Orthorhombic Sn4SbAs2 from first principles

This crystal was modelled from Sn4SbAs2 (I-42m) by rearranging the As and Sb atoms into a pattern of space group Ama2.

The geometry is from PBEsol (our DFT code, 420 eV cutoff) under symmetry constraints. Single-point runs followed with the hybrid HSE06 (our DFT code). Values from the machine-learned potential PET-OMat-S follow a separate relaxation.

Computing times, on virtual CPUs of a shared AMD EPYC server
Method | k-points | One run
PBEsol (our DFT code) | 6×6×5 | 2.9 min on 1 CPU
r2SCAN (VASP) | 6×6×5 | not given
HSE06 (our DFT code) | 6×6×5 | 88 s on 16 CPUs
PET-OMat-S | n/a | under 1 s on 1 CPU
One run is the wall time to compute the 14-atom cell from scratch, at fixed geometry with those k-points, plus any analysis of its bands, orbitals and charges, which differs between methods.

HSE06 tends to make a metal's bands too wide and its moments too large, so a GGA is often nearer to measurement. The density of states is a broadened average over interpolated bands, and can be 20% or more from the value at the Fermi level itself.

The crystal is orthorhombic (Ama2). Its primitive cell in POSCAR format:
Sn4SbAs2
1.0
-2.9416 2.9416 -5.996
2.9416 -2.9416 -5.996
-5.8603 -5.8603 0
As Sb Sn
4 2 8
Direct
0.4996 0.9996 0.75
0.4996 0.9996 0.25
0.0042 0.9975 0
0.4975 0.5042 0.5
0.0008 0.5008 0.25
0.0008 0.5008 0.75
0.4041 0.8098 0
0.8891 0.2875 0.5
0.886 0.9175 0.7037
0.4175 0.386 0.2037
0.7875 0.3891 0
0.3098 0.9041 0.5
0.4175 0.386 0.7963
0.886 0.9175 0.2963

Formation energy (eV/atom): PBEsol gives 0.029, PET-OMat-S gives 0.016
Volume per atom (Å³): PBEsol gives 29.53, PET-OMat-S gives 31.76
Bulk modulus (GPa): PET-OMat-S gives 29
Density of states within 0.4 eV of E_F (states/eV per atom): PBEsol gives 0.41, HSE06 gives 0.34

It has no band gap in PBEsol. It has none in HSE06 either.

At 0 K, PET-OMat-S finds no imaginary vibration at the zone centre. In PBEsol another ordering, of space group Fmm2, lies 23 meV/atom lower.